Relaxed structures: Nb

Shear strain was applied to pure Nb between [110] and [001]. The strain is the decrease of the right angle between them, in hundredths of a radian. Only the atoms relaxed in the strained cells.

Nb (Im-3m), relaxed in MS1 (VASP):
{"group": "Im-3m", "cell": {"a": 3.291}, "sites": [["Nb", "2a", 0, 0, 0]]}

Nb (Im-3m), relaxed in SCAN (VASP):
{"group": "Im-3m", "cell": {"a": 3.292}, "sites": [["Nb", "2a", 0, 0, 0]]}

Nb (Im-3m), relaxed in HSE06 (our DFT code):
{"group": "Im-3m", "cell": {"a": 3.296}, "sites": [["Nb", "2a", 0, 0, 0]]}

Nb (Im-3m), relaxed in vdW-DF-C09 (SIESTA):
{"group": "Im-3m", "cell": {"a": 3.276}, "sites": [["Nb", "2a", 0, 0, 0]]}

Nb (Im-3m), +1.8% shear strain between [110] and [001], relaxed in r2SCAN (our DFT code):
{"group": "C2/m", "cell": {"a": 3.305, "b": 4.673, "c": 2.838, "beta": 124.58}, "sites": [["Nb", "2a", 0, 0, 0]]}

Nb (Im-3m), +1.8% shear strain between [110] and [001], relaxed in PBEsol (our DFT code):
{"group": "C2/m", "cell": {"a": 3.274, "b": 4.63, "c": 2.811, "beta": 124.58}, "sites": [["Nb", "2a", 0, 0, 0]]}

Nb (Im-3m), +1.8% shear strain between [110] and [001], relaxed in MS1 (VASP):
{"group": "C2/m", "cell": {"a": 3.291, "b": 4.655, "c": 2.826, "beta": 124.58}, "sites": [["Nb", "2a", 0, 0, 0]]}

Nb (Im-3m), +1.8% shear strain between [110] and [001], relaxed in SCAN (VASP):
{"group": "C2/m", "cell": {"a": 3.292, "b": 4.656, "c": 2.827, "beta": 124.58}, "sites": [["Nb", "2a", 0, 0, 0]]}

Nb (Im-3m), +1.8% shear strain between [110] and [001], relaxed in HSE06 (our DFT code):
{"group": "C2/m", "cell": {"a": 3.297, "b": 4.662, "c": 2.831, "beta": 124.58}, "sites": [["Nb", "2a", 0, 0, 0]]}

Nb (Im-3m), +1.8% shear strain between [110] and [001], relaxed in vdW-DF-C09 (SIESTA):
{"group": "C2/m", "cell": {"a": 3.276, "b": 4.633, "c": 2.813, "beta": 124.58}, "sites": [["Nb", "2a", 0, 0, 0]]}

Nb (Im-3m), +3.6% shear strain between [110] and [001], relaxed in r2SCAN (our DFT code):
{"group": "C2/m", "cell": {"a": 3.305, "b": 4.673, "c": 2.813, "beta": 123.88}, "sites": [["Nb", "2a", 0, 0, 0]]}

Nb (Im-3m), +3.6% shear strain between [110] and [001], relaxed in PBEsol (our DFT code):
{"group": "C2/m", "cell": {"a": 3.275, "b": 4.63, "c": 2.787, "beta": 123.88}, "sites": [["Nb", "2a", 0, 0, 0]]}

Nb (Im-3m), +3.6% shear strain between [110] and [001], relaxed in MS1 (VASP):
{"group": "C2/m", "cell": {"a": 3.292, "b": 4.655, "c": 2.802, "beta": 123.88}, "sites": [["Nb", "2a", 0, 0, 0]]}

Nb (Im-3m), +3.6% shear strain between [110] and [001], relaxed in SCAN (VASP):
{"group": "C2/m", "cell": {"a": 3.293, "b": 4.656, "c": 2.803, "beta": 123.88}, "sites": [["Nb", "2a", 0, 0, 0]]}

Nb (Im-3m), +3.6% shear strain between [110] and [001], relaxed in HSE06 (our DFT code):
{"group": "C2/m", "cell": {"a": 3.297, "b": 4.662, "c": 2.806, "beta": 123.88}, "sites": [["Nb", "2a", 0, 0, 0]]}

Nb (Im-3m), +3.6% shear strain between [110] and [001], relaxed in vdW-DF-C09 (SIESTA):
{"group": "C2/m", "cell": {"a": 3.277, "b": 4.633, "c": 2.789, "beta": 123.88}, "sites": [["Nb", "2a", 0, 0, 0]]}

Nb (Im-3m), +5.4% shear strain between [110] and [001], relaxed in r2SCAN (our DFT code):
{"group": "C2/m", "cell": {"a": 3.306, "b": 4.673, "c": 2.789, "beta": 123.19}, "sites": [["Nb", "2a", 0, 0, 0]]}

Nb (Im-3m), +5.4% shear strain between [110] and [001], relaxed in PBEsol (our DFT code):
{"group": "C2/m", "cell": {"a": 3.275, "b": 4.63, "c": 2.763, "beta": 123.19}, "sites": [["Nb", "2a", 0, 0, 0]]}

Nb (Im-3m), +5.4% shear strain between [110] and [001], relaxed in LDA (ABINIT):
{"group": "C2/m", "cell": {"a": 3.252, "b": 4.598, "c": 2.744, "beta": 123.19}, "sites": [["Nb", "2a", 0, 0, 0]]}

Nb (Im-3m), +5.4% shear strain between [110] and [001], relaxed in MS1 (VASP):
{"group": "C2/m", "cell": {"a": 3.292, "b": 4.655, "c": 2.778, "beta": 123.19}, "sites": [["Nb", "2a", 0, 0, 0]]}

Nb (Im-3m), +5.4% shear strain between [110] and [001], relaxed in SCAN (VASP):
{"group": "C2/m", "cell": {"a": 3.293, "b": 4.656, "c": 2.779, "beta": 123.19}, "sites": [["Nb", "2a", 0, 0, 0]]}

Nb (Im-3m), +5.4% shear strain between [110] and [001], relaxed in HSE06 (our DFT code):
{"group": "C2/m", "cell": {"a": 3.298, "b": 4.662, "c": 2.782, "beta": 123.19}, "sites": [["Nb", "2a", 0, 0, 0]]}

Nb (Im-3m), +5.4% shear strain between [110] and [001], relaxed in vdW-DF-C09 (SIESTA):
{"group": "C2/m", "cell": {"a": 3.277, "b": 4.633, "c": 2.765, "beta": 123.19}, "sites": [["Nb", "2a", 0, 0, 0]]}
